Hexagonal GeSnSeTe from first principles

GeSnSeTe was modelled from CdSnSeTe (P63mc; itself made from InSe by substitution) by replacing Cd by Ge.

We optimised the atoms and lattice with plane-wave r2SCAN+rVV10 in VASP, keeping the symmetry. We then ran the hybrid HSE06 (VASP) on the result. For comparison we relaxed it with rev-vdW-DF2 (VASP).

Computing times, on virtual CPUs of a shared Intel Xeon server
Method | k-points | One run
r2SCAN+rVV10 (VASP) | 7×7×2 | not given
rev-vdW-DF2 (VASP) | 7×7×2 | not given
GLLB-SC (GPAW) | 7×7×2 | 74 s on 2 CPUs
HLE17 (VASP) | 7×7×2 | not given
LC-ωPBE (VASP) | 4×4×1 | not given
HSE06 (VASP) | 4×4×1 | not given
One run is the wall time to compute the 8-atom cell from scratch, at fixed geometry with those k-points, plus any analysis of its bands, orbitals and charges, which differs between methods. Semilocal runs correct the energies, forces and stresses of HSE06 (VASP) for a coarse k-mesh, and a single run's time leaves them out.

The cell's proportions changed by 30% as it relaxed. A machine-learned potential finds that this structure, once disturbed, distorts and gains at least 78 meV per atom. Spin-orbit coupling is left out of the properties listed below, though the crystal holds Te. The HSE06 k-mesh is coarse, which can put its gap about 0.05 eV off.

Property | r2SCAN+rVV10 | HSE06 | rev-vdW-DF2
Band gap (eV) | 0.63 | 0.94 | 0.27
Formation energy (eV/atom) | −0.073 | n/a | −0.097
Volume per atom (Å³) | 34.28 | n/a | 34.16
Harmonic-mean electron mass (m_e) | 0.308 | 0.303 | n/a
Harmonic-mean hole mass (m_e) | 0.46 | 0.45 | n/a

In r2SCAN+rVV10 the gap is indirect; the valence edge is mainly Se p and Te p. LC-ωPBE typically makes a semiconductor's gap 4.5 eV too wide. The hybrid LC-ωPBE in the program VASP disagrees on the band gap, giving 4.86 eV.

The crystal is hexagonal (P63mc). Its primitive cell in POSCAR format:
GeSnSeTe
1.0
3.9065 0 0
-1.9533 3.3832 0
0 0 20.7496
Se Ge Sn Te
2 2 2 2
Direct
0.3333 0.6667 0.5857
0.6667 0.3333 0.0857
0.6667 0.3333 0.6498
0.3333 0.6667 0.1498
0.3333 0.6667 0.3397
0.6667 0.3333 0.8397
0.6667 0.3333 0.4249
0.3333 0.6667 0.9249

Sn has 3 Te at 2.87 Å; Ge has 3 Se at 2.62 Å.